Relaxed structures: TiNi2Al

In TiNi2Al, every Ni atom was replaced by Li or Ru. Each began in the structure of TiNi2Al, and the atoms and the lattice relaxed within its symmetry.

TiLi2Al (Fm-3m), relaxed in LDA (GPAW):
{"group": "Fm-3m", "cell": {"a": 6.07}, "sites": [["Al", "4a", 0, 0, 0], ["Li", "8c", 0.25, 0.25, 0.25], ["Ti", "4b", 0, 0, 0.5]]}

TiLi2Al (Fm-3m), relaxed in r2SCAN (GPAW):
{"group": "Fm-3m", "cell": {"a": 6.181}, "sites": [["Al", "4a", 0, 0, 0], ["Li", "8c", 0.25, 0.25, 0.25], ["Ti", "4b", 0, 0, 0.5]]}

TiRu2Al (Fm-3m), relaxed in PBEsol (Quantum ESPRESSO):
{"group": "Fm-3m", "cell": {"a": 6.024}, "sites": [["Al", "4a", 0, 0, 0], ["Ru", "8c", 0.25, 0.25, 0.25], ["Ti", "4b", 0, 0, 0.5]]}

TiRu2Al (Fm-3m), held on the lattice of TiNi2Al, relaxed in PBEsol (Quantum ESPRESSO):
{"group": "Fm-3m", "cell": {"a": 5.827}, "sites": [["Al", "4a", 0, 0, 0], ["Ru", "8c", 0.25, 0.25, 0.25], ["Ti", "4b", 0, 0, 0.5]]}

TiRu2Al (Fm-3m), held on the lattice of TiNi2Al, relaxed in LDA (GPAW):
{"group": "Fm-3m", "cell": {"a": 5.77}, "sites": [["Al", "4a", 0, 0, 0], ["Ru", "8c", 0.25, 0.25, 0.25], ["Ti", "4b", 0, 0, 0.5]]}

TiRu2Al (Fm-3m), held on the lattice of TiNi2Al, relaxed in r2SCAN (GPAW):
{"group": "Fm-3m", "cell": {"a": 5.851}, "sites": [["Al", "4a", 0, 0, 0], ["Ru", "8c", 0.25, 0.25, 0.25], ["Ti", "4b", 0, 0, 0.5]]}
